Relaxed structures: Mo2Cr3C2

A uniaxial stress strained Mo2Cr3C2 along [100]. Positive strain is tensile. Indices refer to the conventional cell of the ordered crystal (C2/m). The atoms and the rest of the lattice relaxed, so that the only stress is the imposed one.

Mo2Cr3C2 (C2/m), relaxed in PBEsol:
{"group": "C2/m", "cell": {"a": 8.448, "b": 2.842, "c": 6.568, "beta": 114.27}, "sites": [["C", "4i", 0.1459, 0.5, 0.2342], ["Cr", "2a", 0, 0, 0], ["Cr", "4i", 0.125, 0, 0.4382], ["Mo", "4i", 0.161, 0.5, 0.7942]]}

Mo2Cr3C2 (C2/m), relaxed in HSE06:
{"group": "C2/m", "cell": {"a": 8.378, "b": 2.847, "c": 6.578, "beta": 114.41}, "sites": [["C", "4i", 0.1445, 0.5, 0.2338], ["Cr", "2a", 0, 0, 0], ["Cr", "4i", 0.1282, 0, 0.4397], ["Mo", "4i", 0.1588, 0.5, 0.7923]]}

Mo2Cr3C2 (C2/m), -1.2% uniaxial strain along [100], relaxed in r2SCAN:
{"group": "C2/m", "cell": {"a": 8.358, "b": 2.869, "c": 6.648, "beta": 114.07}, "sites": [["C", "4i", 0.143, 0.5, 0.2354], ["Cr", "2a", 0, 0, 0], ["Cr", "4i", 0.126, 0, 0.4399], ["Mo", "4i", 0.1604, 0.5, 0.793]]}

Mo2Cr3C2 (C2/m), -1.2% uniaxial strain along [100], relaxed in PBEsol:
{"group": "C2/m", "cell": {"a": 8.347, "b": 2.849, "c": 6.592, "beta": 113.99}, "sites": [["C", "4i", 0.1445, 0.5, 0.2349], ["Cr", "2a", 0, 0, 0], ["Cr", "4i", 0.1249, 0, 0.4389], ["Mo", "4i", 0.1608, 0.5, 0.794]]}

Mo2Cr3C2 (C2/m), -1.2% uniaxial strain along [100], relaxed in HSE06:
{"group": "C2/m", "cell": {"a": 8.277, "b": 2.857, "c": 6.608, "beta": 114.21}, "sites": [["C", "4i", 0.1449, 0.5, 0.2337], ["Cr", "2a", 0, 0, 0], ["Cr", "4i", 0.1283, 0, 0.4398], ["Mo", "4i", 0.1578, 0.5, 0.7921]]}

Mo2Cr3C2 (C2/m), +1.2% uniaxial strain along [100], relaxed in r2SCAN:
{"group": "C2/m", "cell": {"a": 8.561, "b": 2.855, "c": 6.602, "beta": 114.65}, "sites": [["C", "4i", 0.1453, 0.5, 0.2344], ["Cr", "2a", 0, 0, 0], ["Cr", "4i", 0.1261, 0, 0.4384], ["Mo", "4i", 0.1606, 0.5, 0.7932]]}

Mo2Cr3C2 (C2/m), +1.2% uniaxial strain along [100], relaxed in PBEsol:
{"group": "C2/m", "cell": {"a": 8.55, "b": 2.835, "c": 6.547, "beta": 114.56}, "sites": [["C", "4i", 0.1475, 0.5, 0.2335], ["Cr", "2a", 0, 0, 0], ["Cr", "4i", 0.1252, 0, 0.4372], ["Mo", "4i", 0.161, 0.5, 0.7944]]}

Mo2Cr3C2 (C2/m), +1.2% uniaxial strain along [100], relaxed in HSE06:
{"group": "C2/m", "cell": {"a": 8.478, "b": 2.841, "c": 6.556, "beta": 114.7}, "sites": [["C", "4i", 0.1453, 0.5, 0.2332], ["Cr", "2a", 0, 0, 0], ["Cr", "4i", 0.1282, 0, 0.4388], ["Mo", "4i", 0.1588, 0.5, 0.7921]]}

Mo2Cr3C2 (C2/m), +2.4% uniaxial strain along [100], relaxed in r2SCAN:
{"group": "C2/m", "cell": {"a": 8.662, "b": 2.848, "c": 6.581, "beta": 114.9}, "sites": [["C", "4i", 0.1468, 0.5, 0.2335], ["Cr", "2a", 0, 0, 0], ["Cr", "4i", 0.1263, 0, 0.4373], ["Mo", "4i", 0.1606, 0.5, 0.7934]]}

Mo2Cr3C2 (C2/m), +2.4% uniaxial strain along [100], relaxed in PBEsol:
{"group": "C2/m", "cell": {"a": 8.651, "b": 2.829, "c": 6.527, "beta": 114.84}, "sites": [["C", "4i", 0.1492, 0.5, 0.2325], ["Cr", "2a", 0, 0, 0], ["Cr", "4i", 0.1254, 0, 0.4361], ["Mo", "4i", 0.1611, 0.5, 0.7945]]}

Mo2Cr3C2 (C2/m), +2.4% uniaxial strain along [100], relaxed in HSE06:
{"group": "C2/m", "cell": {"a": 8.578, "b": 2.834, "c": 6.538, "beta": 114.99}, "sites": [["C", "4i", 0.1465, 0.5, 0.2326], ["Cr", "2a", 0, 0, 0], ["Cr", "4i", 0.1283, 0, 0.4377], ["Mo", "4i", 0.1587, 0.5, 0.792]]}

Mo2Cr3C2 (C2/m), +2.4% uniaxial strain along [100], other dimensions held, relaxed in r2SCAN:
{"group": "C2/m", "cell": {"a": 8.662, "b": 2.862, "c": 6.651, "beta": 114.87}, "sites": [["C", "4i", 0.1454, 0.5, 0.2348], ["Cr", "2a", 0, 0, 0], ["Cr", "4i", 0.1263, 0, 0.4375], ["Mo", "4i", 0.1616, 0.5, 0.793]]}

Mo2Cr3C2 (C2/m), +2.4% uniaxial strain along [100], other dimensions held, relaxed in PBEsol:
{"group": "C2/m", "cell": {"a": 8.651, "b": 2.842, "c": 6.595, "beta": 114.78}, "sites": [["C", "4i", 0.1482, 0.5, 0.2339], ["Cr", "2a", 0, 0, 0], ["Cr", "4i", 0.1253, 0, 0.4362], ["Mo", "4i", 0.1619, 0.5, 0.7941]]}

Mo2Cr3C2 (C2/m), +2.4% uniaxial strain along [100], other dimensions held, relaxed in HSE06:
{"group": "C2/m", "cell": {"a": 8.578, "b": 2.848, "c": 6.605, "beta": 114.89}, "sites": [["C", "4i", 0.1454, 0.5, 0.2336], ["Cr", "2a", 0, 0, 0], ["Cr", "4i", 0.1285, 0, 0.438], ["Mo", "4i", 0.1596, 0.5, 0.7918]]}
